Relaxed structures from a DFT study of Sb on Zn's site in ZnTe (F-43m)

They can include metastable forms and reference structures, such as a clean host or a free molecule. Learned potentials proposed many of the starting structures, and made any amorphous part.

A periodic cell (SbTe27Zn26, charge -3), relaxed in r2SCAN+rVV10:
54
Lattice="9.1221 0 -9.1221 0 9.1221 -9.1221 9.1221 9.1221 0" pbc="T T T"
Zn 15.152 15.165 -18.156
Te 16.651 16.885 -16.908
Te 10.601 10.486 -16.783
Te 13.668 13.57 -16.681
Zn 9.208 12.068 -15.256
Zn 12.25 9.29 -15.186
Zn 15.287 12.149 -15.098
Zn 12.203 15.124 -15.103
Zn 15.139 18.064 -15.123
Te 16.895 14.077 -14.235
Te 10.729 7.653 -13.721
Te 7.587 10.571 -13.693
Te 13.792 10.56 -13.558
Te 10.643 13.575 -13.627
Te 13.778 16.486 -13.509
Zn 9.111 9.056 -12.171
Zn 6.116 12.136 -12.146
Zn 12.213 12.107 -12.094
Zn 9.236 15.232 -12.107
Zn 12.219 18.072 -12.107
Zn 15.46 14.693 -11.995
Zn 15.361 9.189 -11.745
Te 16.491 12.155 -11.655
Te 10.785 4.532 -10.665
Te 7.632 7.468 -10.64
Te 13.603 7.532 -10.574
Te 4.606 10.576 -10.639
Te 10.612 10.561 -10.604
Te 7.604 13.681 -10.618
Te 10.582 16.812 -10.564
Te 13.581 13.582 -10.425
Sb 16.863 10.068 -9.831
Zn 12.102 15.272 -9.189
Zn 9.142 5.927 -9.129
Zn 6.113 9.031 -9.115
Zn 3.022 12.032 -9.057
Zn 9.119 12.158 -9.097
Zn 12.094 9.031 -9.031
Zn 15.192 11.845 -8.991
Te 7.583 4.468 -7.574
Te 4.57 7.575 -7.568
Te 7.623 10.577 -7.581
Te 10.69 13.684 -7.633
Te 10.607 7.455 -7.523
Te 13.542 10.512 -7.423
Zn 0.199 6.476 -6.483
Zn 6.175 6.107 -6.069
Zn 3.007 3.04 -6.026
Zn 9.116 9.061 -6.021
Te 4.6 4.547 -4.565
Te 10.713 10.555 -4.547
Te 7.599 7.602 -4.448
Zn 0.404 3.542 -3.632
Zn 3.083 6.093 -3.054

A periodic cell (SbTe27Zn26, charge -3), relaxed in r2SCAN+rVV10:
54
Lattice="9.1221 0 -9.1221 0 9.1221 -9.1221 9.1221 9.1221 0" pbc="T T T"
Zn 15.198 15.303 -18.132
Te 10.439 10.635 -16.828
Te 16.727 16.866 -16.758
Te 13.603 13.743 -16.716
Zn 11.992 9.297 -15.252
Zn 9.023 6.22 -15.236
Zn 9.165 12.161 -15.231
Zn 15.146 12.233 -15.216
Zn 12.098 15.215 -15.113
Zn 15.17 18.091 -15.146
Te 10.59 7.673 -13.663
Te 7.53 10.684 -13.69
Te 13.608 10.698 -13.723
Te 10.473 13.709 -13.715
Te 16.694 13.743 -13.715
Te 13.603 16.767 -13.602
Zn 15.205 9.277 -12.188
Zn 18.165 12.188 -12.18
Zn 12.117 12.336 -12.182
Zn 12.125 6.173 -12.128
Zn 9.047 9.207 -12.143
Zn 15.108 15.169 -12.126
Te 11.667 15.501 -11.032
Te 4.473 10.695 -10.657
Te 10.596 4.599 -10.647
Te 7.527 7.629 -10.632
Te 13.684 7.684 -10.638
Te 16.852 10.561 -10.616
Te 10.615 10.719 -10.639
Te 14.039 13.288 -10.581
Te 7.558 13.785 -10.614
Sb 9.891 17.557 -10.28
Zn 9.078 6.127 -9.108
Zn 5.988 9.188 -9.141
Zn 12.153 9.206 -9.113
Zn 9.114 12.281 -9.129
Zn 6.336 2.78 -8.951
Zn 12.065 3.039 -9.034
Zn 3.463 5.693 -8.849
Te 7.571 4.612 -7.553
Te 10.62 7.648 -7.6
Te 4.476 7.706 -7.565
Te 7.551 10.711 -7.642
Te 13.682 10.631 -7.513
Te 10.621 13.72 -7.516
Zn 3.019 3.073 -6.053
Zn 6.019 6.189 -6.094
Zn 9.082 9.214 -6.101
Te 7.53 7.688 -4.628
Te 10.62 10.696 -4.585
Te 4.531 4.629 -4.54
Zn 6.071 3.097 -2.999
Zn 11.792 9.127 -2.771
Zn 8.995 6.573 -2.702

A periodic cell (SbTe27Zn26, charge -2, atomic moments summing to 0.5 μB), relaxed in r2SCAN+rVV10:
54
Lattice="9.1221 0 -9.1221 0 9.1221 -9.1221 9.1221 9.1221 0" pbc="T T T"
Zn 12.153 12.085 -18.146
Te 10.521 10.557 -16.879
Te 13.654 13.651 -16.806
Te 16.135 15.944 -15.756
Zn 12.078 9.191 -15.323
Zn 9.235 12.141 -15.261
Zn 15.17 12.224 -15.212
Zn 12.288 15.213 -15.149
Te 13.609 10.642 -13.755
Te 10.681 7.597 -13.688
Te 7.65 10.682 -13.694
Te 10.659 13.701 -13.722
Te 13.674 16.81 -13.625
Te 16.756 13.482 -13.496
Zn 9.108 9.094 -12.191
Zn 15.141 9.183 -12.216
Zn 12.13 12.167 -12.193
Zn 15.144 15.199 -12.209
Zn 12.189 6.1 -12.135
Zn 6.082 12.169 -12.144
Zn 9.218 15.24 -12.146
Zn 12.153 18.102 -12.068
Te 16.644 10.744 -10.754
Te 7.598 7.566 -10.661
Te 10.625 10.62 -10.653
Te 7.64 13.697 -10.653
Te 13.613 13.701 -10.664
Te 10.7 4.562 -10.603
Te 13.688 7.626 -10.635
Te 4.564 10.635 -10.643
Te 10.563 16.792 -10.576
Zn 15.139 12.208 -9.173
Zn 12.115 15.273 -9.189
Zn 9.133 6.087 -9.114
Zn 6.1 9.135 -9.141
Zn 12.152 9.126 -9.107
Zn 9.12 12.167 -9.113
Zn 6.365 15.455 -9.148
Sb 17.05 8.634 -8.78
Te 7.6 4.536 -7.617
Te 4.557 7.601 -7.621
Te 10.661 7.58 -7.572
Te 7.604 10.645 -7.59
Te 13.669 10.66 -7.609
Te 10.679 13.66 -7.605
Zn 6.683 0.346 -6.66
Zn 3.054 3.027 -6.057
Zn 6.107 6.104 -6.104
Zn 9.133 9.134 -6.067
Zn 0.127 5.878 -5.898
Te 4.578 4.573 -4.563
Te 7.6 7.605 -4.544
Te 10.707 10.589 -4.538
Zn 0.156 2.967 -2.968

A periodic cell (SbTe27Zn26, charge -2, atomic moments summing to 0.5 μB), relaxed in r2SCAN+rVV10:
54
Lattice="9.1221 0 -9.1221 0 9.1221 -9.1221 9.1221 9.1221 0" pbc="T T T"
Zn 12.132 12.107 -18.156
Zn 15.264 15.23 -18.119
Te 10.525 10.518 -16.862
Te 16.821 16.789 -16.773
Te 13.737 13.6 -16.708
Zn 9.167 12.057 -15.273
Zn 12.085 9.229 -15.238
Zn 12.209 15.141 -15.217
Zn 18.121 15.229 -15.199
Zn 15.301 18.15 -15.212
Zn 15.246 12.143 -15.104
Te 10.643 7.592 -13.695
Te 13.691 10.528 -13.698
Te 7.607 10.628 -13.663
Te 10.663 13.587 -13.745
Te 13.787 16.618 -13.719
Te 16.884 13.585 -13.642
Zn 9.147 9.105 -12.153
Zn 12.243 12.142 -12.182
Zn 15.272 15.067 -12.163
Zn 9.214 15.155 -12.219
Zn 12.281 18.157 -12.239
Zn 12.161 6.127 -12.129
Zn 6.111 12.174 -12.124
Zn 15.434 9.124 -11.896
Te 15.768 11.606 -10.98
Te 10.765 16.648 -10.753
Te 10.677 4.522 -10.626
Te 7.608 7.559 -10.643
Te 13.729 7.582 -10.584
Te 4.568 10.622 -10.647
Te 10.671 10.636 -10.637
Te 7.637 13.71 -10.635
Te 13.453 13.896 -10.59
Zn 9.115 6.023 -9.132
Zn 6.103 9.125 -9.123
Zn 12.184 9.119 -9.113
Zn 9.156 12.186 -9.12
Zn 2.936 6.229 -8.972
Zn 5.722 3.319 -8.802
Te 10.671 7.531 -7.622
Te 7.643 10.63 -7.601
Te 10.625 13.706 -7.552
Te 7.59 4.586 -7.516
Te 4.58 7.651 -7.543
Te 13.646 10.593 -7.491
Zn 3.063 3.09 -6.062
Zn 9.193 9.102 -6.108
Zn 6.111 6.146 -6.014
Te 10.768 10.588 -4.632
Te 4.585 4.588 -4.522
Te 7.672 7.613 -4.55
Zn 0.166 2.656 -2.776
Sb 8.682 9.628 -1.372

A periodic cell (SbTe64Zn63, atomic moments summing to 0.5 μB), relaxed in r2SCAN+rVV10:
128
Lattice="-12.1628 0 12.1628 0 12.1628 12.1628 -12.1628 12.1628 0" pbc="T T T"
Zn -9.028 9.053 0.023
Zn -3.097 3.112 0.068
Zn -6.097 3.055 3.047
Zn -9.127 6.092 3.034
Zn -12.134 9.06 3.123
Zn -3.134 0.083 3.167
Te -4.562 4.562 4.56
Te -7.604 7.601 4.557
Te -10.639 10.643 4.561
Te -13.67 13.705 4.578
Zn -0.005 6.014 6.013
Zn -6.138 12.142 6.022
Zn -9.113 3.053 6.064
Zn -3.042 3.053 6.091
Zn -6.079 6.09 6.08
Zn -9.127 9.121 6.079
Zn -12.173 12.151 6.081
Zn -9.13 15.181 6.054
Te -7.6 4.563 7.598
Te -10.646 7.595 7.6
Te -4.556 7.605 7.604
Te -13.687 10.633 7.601
Te -7.607 10.634 7.602
Te -16.726 13.676 7.595
Te -10.646 13.675 7.599
Te -13.684 16.725 7.606
Zn -8.988 0.079 9.023
Zn -12.091 3.114 9.064
Zn -6.067 3.054 9.116
Zn -15.198 6.075 9.124
Zn -9.12 6.085 9.121
Zn -12.164 9.119 9.121
Zn -6.078 9.125 9.125
Zn -15.205 12.161 9.118
Zn -9.126 12.163 9.119
Zn -12.161 15.201 9.119
Zn -6.094 15.191 9.107
Zn -9.121 18.221 9.101
Zn -15.188 18.264 9.132
Te -13.683 7.595 10.639
Te -7.604 7.601 10.641
Te -16.721 10.632 10.636
Te -10.643 10.637 10.641
Te -4.558 10.646 10.649
Te -13.682 13.677 10.639
Te -7.606 13.679 10.643
Te -16.714 16.725 10.638
Te -10.642 16.72 10.64
Te -10.62 4.561 10.654
Te -19.742 13.705 10.65
Te -13.667 19.794 10.652
Sb -0.575 11.496 11.578
Zn -18.241 12.15 12.15
Zn -6.141 6.019 12.151
Zn -12.169 6.073 12.153
Zn -15.203 9.118 12.16
Zn -9.127 9.119 12.164
Zn -12.162 12.161 12.161
Zn -6.095 12.157 12.16
Zn -21.367 15.111 12.211
Zn -15.202 15.201 12.162
Zn -9.125 15.204 12.161
Zn -12.167 18.244 12.153
Zn -6.069 18.225 12.164
Zn -15.289 21.217 12.193
Te -22.951 13.537 13.534
Te -13.67 4.561 13.7
Te -16.723 7.594 13.677
Te -10.646 7.593 13.678
Te -19.762 10.643 13.684
Te -13.681 10.637 13.679
Te -7.604 10.636 13.684
Te -16.723 13.675 13.676
Te -10.641 13.678 13.682
Te -4.582 13.683 13.692
Te -19.812 16.664 13.664
Te -13.681 16.721 13.68
Te -7.607 16.724 13.681
Te -16.798 19.684 13.688
Te -10.647 19.771 13.672
Te -13.952 22.603 13.996
Zn -21.375 12.202 15.11
Zn -24.274 15.112 15.115
Zn -15.201 6.084 15.203
Zn -9.132 6.052 15.184
Zn -18.245 9.121 15.196
Zn -12.16 9.118 15.197
Zn -6.097 9.103 15.199
Zn -15.203 12.162 15.197
Zn -9.121 12.161 15.201
Zn -18.267 15.183 15.19
Zn -12.161 15.204 15.199
Zn -15.218 18.225 15.2
Te -13.681 7.6 16.719
Te -16.722 10.633 16.716
Te -10.638 10.635 16.718
Te -19.814 13.652 16.67
Te -13.68 13.678 16.718
Te -7.601 13.678 16.721
Te -22.815 16.661 16.667
Te -16.739 16.698 16.71
Te -10.641 16.724 16.716
Te -19.774 19.732 16.707
Te -16.755 22.776 16.748
Te -13.698 19.713 16.752
Zn -15.197 9.125 18.244
Zn -9.122 9.1 18.222
Zn -12.16 12.155 18.227
Zn -6.079 12.157 18.238
Zn -15.215 15.191 18.229
Zn -18.248 18.227 18.233
Zn -12.158 18.228 18.252
Zn -15.203 21.271 18.252
Te -16.791 13.673 19.695
Te -10.631 13.682 19.742
Te -19.771 16.697 19.743
Te -13.693 16.72 19.743
Te -22.796 19.679 19.683
Te -19.731 22.773 19.723
Te -13.673 10.644 19.766
Te -16.721 19.737 19.76
Zn -15.273 12.174 21.21
Zn -24.286 21.216 21.194
Zn -18.23 21.269 21.279
Te -22.48 22.597 22.531
Te -13.863 13.908 22.623
Te -16.741 16.718 22.791
Te -19.728 19.708 22.783

A periodic cell (SbTe27Zn26, atomic moments summing to 0.5 μB), relaxed in r2SCAN+rVV10:
54
Lattice="9.1221 0 -9.1221 0 9.1221 -9.1221 9.1221 9.1221 0" pbc="T T T"
Te 13.646 13.652 -16.725
Te 10.899 10.851 -16.597
Te 16.494 16.361 -16.494
Zn 15.13 18.161 -15.147
Te 10.625 7.572 -13.693
Te 7.611 10.599 -13.746
Te 13.651 10.631 -13.668
Te 16.694 13.653 -13.672
Te 10.617 13.737 -13.624
Te 13.593 16.702 -13.616
Zn 9.106 9.119 -12.173
Zn 6.107 12.132 -12.217
Zn 12.136 12.177 -12.157
Zn 15.178 15.206 -12.155
Zn 9.177 15.3 -12.06
Zn 12.05 18.159 -12.068
Te 16.57 10.887 -10.909
Te 10.653 4.587 -10.676
Te 7.589 7.594 -10.652
Te 4.578 10.602 -10.711
Te 10.63 10.622 -10.651
Te 7.609 13.649 -10.684
Te 13.682 7.58 -10.646
Te 13.592 13.751 -10.644
Te 10.452 16.904 -10.469
Zn 15.138 12.26 -9.161
Zn 12.042 15.308 -9.187
Zn 9.12 6.098 -9.13
Zn 6.066 9.127 -9.124
Zn 12.16 9.124 -9.126
Zn 9.107 12.156 -9.126
Sb 8.413 0.642 -8.439
Te 7.609 4.558 -7.621
Te 4.552 7.574 -7.627
Te 10.638 7.598 -7.606
Te 7.588 10.628 -7.606
Te 13.738 10.601 -7.637
Te 10.672 13.642 -7.63
Zn 6.096 6.091 -6.1
Zn 12.138 6.074 -6.074
Zn 3.085 9.05 -6.052
Zn 9.113 9.128 -6.081
Zn 6.06 12.141 -6.087
Zn 12.21 12.126 -6.126
Zn 9.143 3.103 -6.047
Zn 9.189 15.07 -6.034
Te 4.578 4.54 -4.595
Te 7.614 7.582 -4.561
Te 10.694 10.607 -4.596
Zn 0.117 3.096 -3.166
Zn 3.068 6.08 -3.08
Zn 6.053 9.07 -3.085
Zn 3.137 3.088 -0.144
Zn 6.024 5.968 -0.073

A periodic cell (SbTe27Zn26, charge +3), relaxed in HSE06:
54
Lattice="9.1221 0 -9.1221 0 9.1221 -9.1221 9.1221 9.1221 0" pbc="T T T"
Te 13.708 13.708 -16.688
Te 16.672 16.648 -16.673
Te 10.762 10.735 -16.593
Te 7.612 10.627 -13.656
Te 13.688 10.689 -13.677
Te 10.674 13.707 -13.661
Te 16.697 13.703 -13.698
Te 13.684 16.711 -13.682
Te 10.643 7.596 -13.641
Zn 6.098 6.119 -12.146
Zn 9.121 9.124 -12.126
Zn 12.132 12.154 -12.125
Te 16.612 10.719 -10.763
Te 13.666 13.704 -10.672
Te 10.688 16.648 -10.699
Te 10.63 4.575 -10.625
Te 7.604 7.603 -10.637
Te 13.642 7.594 -10.645
Te 4.58 10.627 -10.623
Te 10.638 10.632 -10.638
Te 7.598 13.629 -10.644
Sb 9.131 0.068 -9.114
Zn 9.122 6.123 -9.121
Zn 6.115 9.125 -9.12
Zn 12.13 9.123 -9.122
Zn 9.122 12.132 -9.121
Zn 5.993 3.13 -9.031
Zn 3.103 6.013 -9.004
Te 7.613 4.575 -7.618
Te 4.595 7.598 -7.602
Te 10.639 7.602 -7.606
Te 7.605 10.632 -7.606
Te 13.661 10.626 -7.621
Te 10.641 13.633 -7.603
Zn 3.057 3.031 -6.072
Zn 6.066 6.047 -6.077
Zn 12.149 6.123 -6.094
Zn 9.123 9.123 -6.115
Zn 6.12 12.154 -6.109
Zn 6.012 0.101 -6.013
Zn 9.015 3.141 -5.978
Zn 0.123 6.013 -6.016
Zn 3.135 8.995 -5.982
Te 4.558 4.538 -4.563
Te 7.596 7.592 -4.608
Te 10.63 10.625 -4.589
Zn 3.111 0.101 -3.109
Zn 6.06 3.031 -3.053
Zn 0.106 3.132 -3.135
Zn 8.994 6.015 -3.103
Zn 5.994 8.989 -3.13
Zn 3.049 6.047 -3.049
Zn 3.137 3.139 -0.089
Zn 6.021 6.015 -0.122

A periodic cell (SbTe27Zn26, charge +2, net moment 1 μB), relaxed in HSE06:
54
Lattice="9.1221 0 -9.1221 0 9.1221 -9.1221 9.1221 9.1221 0" pbc="T T T"
Te 13.691 13.687 -16.691
Te 10.746 10.758 -16.613
Te 16.592 16.616 -16.565
Te 10.643 7.604 -13.65
Te 13.692 10.663 -13.674
Te 10.673 13.686 -13.673
Te 16.704 13.681 -13.677
Te 13.69 16.696 -13.676
Te 7.607 10.642 -13.646
Zn 6.106 6.106 -12.137
Zn 9.13 9.135 -12.127
Zn 12.152 12.151 -12.135
Te 10.798 16.617 -10.774
Te 16.625 10.775 -10.747
Te 13.688 13.682 -10.662
Te 10.646 4.591 -10.63
Te 7.611 7.611 -10.631
Te 13.674 7.607 -10.628
Te 4.593 10.643 -10.632
Te 10.644 10.642 -10.624
Te 7.614 13.678 -10.628
Zn 9.13 6.123 -9.113
Zn 6.114 9.135 -9.112
Zn 12.15 9.135 -9.113
Zn 9.129 12.157 -9.114
Zn 6.021 3.118 -9.033
Zn 3.11 6.03 -9.047
Te 7.611 4.591 -7.6
Te 4.59 7.605 -7.599
Te 10.647 7.614 -7.599
Te 7.619 10.642 -7.6
Te 13.665 10.644 -7.598
Te 10.645 13.67 -7.601
Zn 3.057 3.066 -6.07
Zn 6.081 6.085 -6.058
Zn 12.151 6.11 -6.091
Zn 9.132 9.135 -6.096
Zn 6.108 12.152 -6.092
Zn 6.009 0.089 -5.993
Zn 9.038 3.12 -6
Zn 0.077 6.029 -6.012
Zn 3.103 9.045 -6.015
Te 4.569 4.565 -4.552
Te 7.616 7.608 -4.572
Te 10.65 10.643 -4.583
Zn 3.128 0.089 -3.111
Zn 0.098 3.119 -3.105
Zn 9.065 6.039 -3.086
Zn 6.039 9.05 -3.084
Zn 6.085 3.069 -3.033
Zn 3.064 6.084 -3.038
Zn 3.117 3.118 -0.075
Zn 6.035 6.037 -0.054
Sb 9.114 9.123 -0.008

A periodic cell (SbTe27Zn26, charge +1), relaxed in HSE06:
54
Lattice="9.1221 0 -9.1221 0 9.1221 -9.1221 9.1221 9.1221 0" pbc="T T T"
Zn 15.151 15.186 -18.199
Te 10.65 10.66 -16.717
Te 13.649 13.629 -16.708
Te 16.44 16.611 -16.389
Zn 9.123 6.053 -15.121
Te 10.631 7.608 -13.657
Te 13.675 10.618 -13.69
Te 10.655 13.63 -13.715
Te 16.713 13.64 -13.651
Te 13.691 16.665 -13.675
Te 7.596 10.675 -13.624
Zn 12.187 6.118 -12.15
Zn 12.166 12.148 -12.158
Zn 9.165 15.188 -12.209
Zn 6.11 6.081 -12.135
Zn 9.127 9.145 -12.132
Te 10.981 16.608 -10.922
Te 16.665 10.764 -10.698
Te 13.716 13.639 -10.655
Te 10.653 4.593 -10.634
Te 7.609 7.608 -10.635
Te 13.692 7.617 -10.605
Te 4.621 10.676 -10.648
Te 10.643 10.657 -10.623
Te 7.642 13.765 -10.599
Sb 9.068 18.001 -9.176
Zn 3.127 6.05 -9.12
Zn 9.132 6.117 -9.111
Zn 6.111 9.145 -9.117
Zn 12.154 9.145 -9.105
Zn 9.133 12.191 -9.111
Zn 6.051 3.092 -9.033
Te 7.61 4.593 -7.589
Te 4.588 7.607 -7.611
Te 10.653 7.608 -7.59
Te 7.62 10.657 -7.601
Te 13.648 10.674 -7.577
Te 10.629 13.751 -7.616
Zn 3.031 3.13 -6.089
Zn 9.056 3.057 -6.058
Zn 6.095 6.118 -6.055
Zn 12.153 6.075 -6.089
Zn 3.055 9.066 -6.067
Zn 9.137 9.145 -6.089
Zn 6.086 12.147 -6.077
Zn 5.956 0.128 -5.931
Te 10.667 10.672 -4.594
Te 4.572 4.595 -4.549
Te 7.639 7.618 -4.549
Zn 3.19 0.126 -3.163
Zn 0.087 3.09 -3.071
Zn 6.068 9.094 -3.052
Zn 6.12 3.143 -3.003
Zn 3.064 3.059 -0.067

A periodic cell (SbTe27Zn26, net moment 1 μB), relaxed in HSE06:
54
Lattice="9.1221 0 -9.1221 0 9.1221 -9.1221 9.1221 9.1221 0" pbc="T T T"
Zn 12.078 12.082 -18.166
Zn 15.135 15.186 -18.168
Te 10.476 10.479 -16.896
Te 13.624 13.613 -16.707
Te 16.433 16.599 -16.364
Zn 12.074 9.191 -15.296
Zn 9.206 12.083 -15.291
Zn 15.203 12.174 -15.183
Zn 12.192 15.207 -15.176
Zn 9.142 6.089 -15.096
Te 10.665 7.642 -13.652
Te 13.635 10.629 -13.734
Te 10.66 13.617 -13.742
Te 7.649 10.729 -13.616
Te 16.742 13.644 -13.632
Te 13.727 16.709 -13.643
Zn 15.169 9.167 -12.2
Zn 12.186 12.175 -12.167
Zn 9.201 15.192 -12.227
Zn 6.134 6.087 -12.117
Zn 12.193 6.143 -12.123
Zn 9.142 9.157 -12.13
Zn 6.151 12.28 -12.099
Te 11.011 16.6 -10.93
Te 16.653 10.77 -10.712
Te 10.693 4.592 -10.601
Te 7.634 7.62 -10.614
Te 13.715 7.647 -10.597
Te 4.634 10.73 -10.599
Te 10.666 10.677 -10.612
Te 13.74 13.645 -10.63
Te 7.668 13.788 -10.577
Zn 3.157 6.087 -9.103
Zn 9.153 6.11 -9.094
Zn 6.119 9.158 -9.105
Zn 12.178 9.164 -9.086
Zn 9.158 12.21 -9.091
Zn 6.102 3.1 -9.019
Te 7.648 4.593 -7.553
Te 4.598 7.642 -7.58
Te 10.679 7.62 -7.569
Te 7.638 10.679 -7.582
Te 13.677 10.697 -7.553
Te 10.653 13.78 -7.595
Zn 3.058 3.159 -6.065
Zn 6.126 6.143 -6.051
Zn 9.164 9.165 -6.071
Zn 6.015 0.169 -5.906
Te 10.695 10.696 -4.568
Te 4.601 4.625 -4.524
Te 7.653 7.649 -4.532
Zn 3.222 0.168 -3.108
Zn 0.104 3.096 -3.022
Sb 8.592 8.383 -0.522

A periodic cell (SbTe27Zn26, charge -1), relaxed in HSE06:
54
Lattice="9.1221 0 -9.1221 0 9.1221 -9.1221 9.1221 9.1221 0" pbc="T T T"
Zn 15.165 15.224 -18.183
Te 10.649 10.528 -16.802
Te 13.633 13.607 -16.761
Te 16.515 16.605 -16.405
Zn 12.226 9.16 -15.168
Zn 15.178 12.149 -15.2
Zn 18.177 15.107 -15.049
Te 10.629 13.547 -13.805
Te 13.708 16.698 -13.784
Te 10.641 7.605 -13.694
Te 7.604 10.676 -13.659
Te 13.696 10.651 -13.627
Te 16.624 13.625 -13.59
Zn 9.131 9.127 -12.156
Zn 12.174 6.137 -12.138
Zn 15.285 9.236 -12.066
Zn 18.141 12.14 -12.087
Zn 12.232 12.254 -12.12
Zn 15.064 15.153 -12.1
Te 11.278 16.383 -11.253
Te 10.619 4.58 -10.671
Te 7.575 7.583 -10.687
Te 4.606 10.686 -10.709
Te 10.645 10.664 -10.656
Te 13.703 7.638 -10.616
Te 7.682 13.815 -10.617
Te 16.795 10.635 -10.503
Te 13.559 13.775 -10.501
Zn 15.174 12.209 -9.316
Zn 6.082 9.131 -9.176
Zn 9.091 6.092 -9.126
Zn 12.152 9.156 -9.103
Zn 9.121 12.177 -9.136
Sb 9.565 17.345 -9.048
Zn 2.473 6.642 -8.601
Te 7.561 4.544 -7.646
Te 4.629 7.635 -7.564
Te 10.625 7.602 -7.615
Te 7.58 10.649 -7.635
Te 13.677 10.712 -7.641
Te 10.567 13.642 -7.51
Zn 9.068 2.973 -6.203
Zn 3.073 3.075 -6.077
Zn 12.135 6.049 -6.112
Zn 6.132 6.083 -6.063
Zn 9.116 9.142 -6.101
Zn 5.998 0.142 -6.046
Te 10.582 10.735 -4.611
Te 4.575 4.598 -4.54
Te 7.6 7.649 -4.549
Zn 3.146 0.192 -3.281
Zn 9.205 6.104 -3.183
Zn 6.163 3.163 -3.006
Zn 2.999 3.014 -0.084

A periodic cell (SbTe27Zn26, charge -2, net moment 1 μB), relaxed in HSE06:
54
Lattice="9.1221 0 -9.1221 0 9.1221 -9.1221 9.1221 9.1221 0" pbc="T T T"
Zn 12.029 12.111 -18.159
Zn 15.125 15.167 -18.154
Te 10.47 10.495 -16.866
Te 13.596 13.617 -16.684
Te 16.561 16.663 -16.56
Zn 9.235 12.131 -15.286
Zn 12.087 9.274 -15.228
Zn 15.165 12.148 -15.162
Zn 12.134 15.182 -15.11
Zn 18.156 15.164 -15.121
Te 13.846 16.735 -13.815
Te 10.613 7.623 -13.692
Te 7.633 10.714 -13.666
Te 10.554 13.65 -13.669
Te 13.644 10.653 -13.626
Te 16.681 13.623 -13.605
Zn 9.059 3.012 -12.056
Zn 12.146 6.152 -12.138
Zn 9.111 9.149 -12.144
Zn 15.258 9.251 -12.083
Zn 12.207 12.288 -12.119
Zn 15.126 15.146 -12.098
Te 11.574 16.298 -11.489
Te 10.632 4.587 -10.627
Te 7.577 7.603 -10.643
Te 13.7 7.625 -10.61
Te 4.576 10.737 -10.621
Te 10.644 10.667 -10.629
Te 7.58 13.703 -10.596
Te 16.865 10.539 -10.499
Te 13.671 13.703 -10.497
Sb 9.379 16.872 -9.592
Zn 15.282 12.152 -9.263
Zn 9.096 6.103 -9.088
Zn 6.042 9.132 -9.139
Zn 12.163 9.152 -9.093
Zn 9.102 12.17 -9.101
Zn 2.499 6.661 -8.832
Te 7.594 4.546 -7.591
Te 10.653 7.601 -7.571
Te 4.532 7.667 -7.55
Te 7.574 10.632 -7.59
Te 13.687 10.72 -7.631
Te 10.587 13.692 -7.557
Zn 6.111 0.169 -6.106
Zn 3.047 3.107 -6.105
Zn 6.09 6.098 -6.09
Zn 9.124 9.129 -6.063
Te 10.615 10.736 -4.603
Te 4.551 4.604 -4.543
Te 7.57 7.645 -4.54
Zn 3.257 0.27 -3.28
Zn 6.106 3.104 -3.024
Zn 9.101 6.312 -2.866

A periodic cell (SbTe27Zn26, charge -3), relaxed in HSE06:
54
Lattice="9.1221 0 -9.1221 0 9.1221 -9.1221 9.1221 9.1221 0" pbc="T T T"
Zn 15.146 15.165 -18.111
Te 16.839 16.698 -16.85
Te 10.417 10.544 -16.829
Te 13.562 13.656 -16.634
Zn 12.039 9.241 -15.263
Zn 9.2 12.154 -15.221
Zn 18.117 15.165 -15.169
Zn 15.12 12.151 -15.136
Zn 12.097 15.244 -14.998
Te 14.046 16.789 -14.068
Te 10.576 7.6 -13.687
Te 7.589 10.691 -13.678
Te 13.594 10.621 -13.618
Te 16.64 13.649 -13.592
Te 10.482 13.683 -13.596
Zn 9.066 9.13 -12.151
Zn 12.115 6.139 -12.123
Zn 15.238 9.246 -12.055
Zn 12.107 12.232 -12.129
Zn 15.033 15.249 -12.149
Zn 18.12 12.14 -12.018
Te 11.795 16.417 -11.88
Zn 9.066 15.348 -11.782
Te 10.589 4.597 -10.598
Te 7.524 7.603 -10.625
Te 13.673 7.602 -10.584
Te 10.588 10.629 -10.597
Te 4.528 10.734 -10.575
Te 7.477 13.585 -10.546
Te 13.574 13.729 -10.545
Te 16.791 10.57 -10.444
Sb 9.858 16.931 -9.901
Zn 15.183 12.188 -9.246
Zn 9.048 6.105 -9.054
Zn 5.97 9.101 -9.093
Zn 12.139 9.128 -9.068
Zn 11.769 15.388 -9.118
Zn 12.002 3.017 -8.995
Zn 9.034 12.117 -9.034
Te 7.536 4.558 -7.561
Te 4.434 7.59 -7.585
Te 13.667 10.705 -7.615
Te 10.61 7.603 -7.527
Te 7.516 10.573 -7.518
Te 10.556 13.607 -7.516
Zn 6.356 0.141 -6.379
Zn 3.009 3.069 -6.054
Zn 6.06 6.175 -6.072
Zn 9.09 9.099 -5.962
Te 4.525 4.603 -4.537
Te 10.58 10.741 -4.541
Te 7.56 7.592 -4.445
Zn 3.475 0.38 -3.47
Zn 6.032 3.059 -3.018
